Monoclinic Pd3AuSn from first principles

The starting structure is a calculated one from the Alexandria database (agm005814438).

How was it computed?
Structure relaxed by r2SCAN in our DFT code. Also run on that structure: the hybrid HSE06 (our DFT code). Relaxed separately: PBEsol (our DFT code) and the machine-learned potential MACE-MPA-0.

Computing times, on virtual CPUs of a shared AMD EPYC server
Method | k-points | One run
r2SCAN (our DFT code) | 7×7×7 | 1.7 min on 2 CPUs
r2SCAN (VASP) | 7×7×7 | not given
PBEsol (our DFT code) | 7×7×7 | 1.7 min on 1 CPU
r2SCAN+SOC (our DFT code) | 7×7×7 | 2.6 min on 4 CPUs
OFR2 (VASP) | 7×7×7 | not given
HSE06 (our DFT code) | 7×7×7 | 2.5 min on 12 CPUs
MACE-MPA-0 | n/a | under 1 s on 1 CPU
One run is the wall time to compute the 10-atom cell from scratch, at fixed geometry with those k-points, plus any analysis of its bands, orbitals and charges, which differs between methods.

HSE06 tends to make a metal's bands too wide and its moments too large, so a GGA is often nearer to measurement. The density of states is a broadened average over interpolated bands, and can be 20% or more from the value at the Fermi level itself.

Where are the atoms?
{"space_group": "C2/c (No. 15)", "abc_angstrom": [4.765, 14.867, 4.779], "angles": [90, 104.22, 90], "sites": [["Pd", "4e", 0, 0.0515, 0.25], ["Pd", "4e", 0, 0.2499, 0.25], ["Pd", "4e", 0, 0.4479, 0.25], ["Sn", "4e", 0, 0.6436, 0.25], ["Au", "4e", 0, 0.1469, 0.75]]}

What is known of its stability?
At 0 K, PBEsol finds no imaginary vibration at the zone centre.

What does the calculation predict?
Property | r2SCAN | HSE06 | PBEsol | MACE-MPA-0
Formation energy (eV/atom) | −0.363 | n/a | −0.385 | −0.365
Volume per atom (Å³) | 16.41 | n/a | 16.03 | 16.89
Bulk modulus (GPa) | n/a | n/a | 173 | 131
Density of states at E_F (states/eV per atom) | 0.39 | 0.32 | 0.41 | n/a
Shear modulus (GPa) | n/a | n/a | 35 | 25
Debye temperature from elasticity (K) | n/a | n/a | 218 | 186
Highest phonon at Γ (cm⁻¹) | n/a | n/a | 198 | 171

It has no band gap in r2SCAN. It has none in HSE06 either.